Relaxed structures: MnAlGe

In MnAlGe, every Ge atom was replaced by Sn or Pb. Each began in the structure of MnAlGe, and the atoms and the lattice relaxed within its symmetry.

MnAlPb (P4/nmm), held on the lattice of MnAlGe, spin-polarized, relaxed in PBEsol (GPAW):
{"group": "P4/nmm", "origin": 2, "cell": {"a": 3.86, "c": 5.83}, "sites": [["Al", "2c", 0.25, 0.25, 0.7578], ["Mn", "2a", 0.25, 0.75, 0], ["Pb", "2c", 0.25, 0.25, 0.3148]]}
